Crystal record: Sr2Ag3In (Cm)

This crystal was derived from Ba2Ag3In (Cm) by replacing Ba by Sr.

The DFT code relaxed the cell in r2SCAN, with the DFT code's soft PAW datasets, plane waves to 500 eV, Gaussian smearing of 0.1 eV. A copy was also relaxed with PBEsol.

Computing times, on virtual CPUs of a shared AMD EPYC server
Method | k-points | One run
r2SCAN | 9×9×7 | 3.2 min on 1 CPU
PBEsol | 9×9×7 | 2.7 min on 1 CPU
r2SCAN+D3(BJ) | 9×9×7 | 2.6 min on 2 CPUs
HSE06 | 7×7×6 | 1.7 min on 6 CPUs
One run is the wall time to compute the 6-atom cell from scratch, at fixed geometry with those k-points, plus any analysis of its bands, orbitals and charges, which differs between methods.

The plasma energy is the unscreened one, from the bands' slopes on the Fermi surface, which was sampled on a fine grid of its own, and not on the k-mesh. It is not the plasmon's energy, which is shifted by transitions between bands. Among metals that have been measured, Drude fits to optical data mostly come within 10% of such values for simple and noble metals. They are up to about 40% lower for transition metals and their compounds, and lower still for strongly correlated ones. The mean over directions is a root mean square. The resistivity is only the part that phonons cause in a perfect, ordered crystal, by the Boltzmann equation with harmonic phonons and no thermal expansion. In tests, half of 74 compounds measured 1.1 to 2 times r2SCAN's value, or 1.2 to 2.1 times PBEsol's, in part from their defects. A quarter measured more, carbides often several times as much, and a few about a third less than was computed. The mean over directions is the inverse of the mean conductivity, and is near a polycrystal's value.

Monoclinic, Cm (No. 8), with a = 11.149 Å, b = 4.919 Å, c = 7.874 Å, β = 132.3°
Ag 2a (0.6143, 0, 0.807), 2a (0.6110, 0, 0.420), 2a (0.2900, 0, 0.979)
In 2a (0.2797, 0, 0.594)
Sr 2a (0.9996, 0, 0.999), 2a (0.8979, 0, 0.397)

Property | r2SCAN | PBEsol
Formation energy (eV/atom) | −0.346 | −0.317
Volume per atom (Å³) | 26.60 | 25.53
Resistivity from phonons at 300 K (mean over directions), in μΩ cm | 44.7 | 35.7
Drude plasma energy (mean over directions), in eV | 3.31 | 3.50

It has no band gap in r2SCAN. It has none in HSE06 either.

At 0 K, r2SCAN finds no imaginary vibration in a supercell of 48 atoms.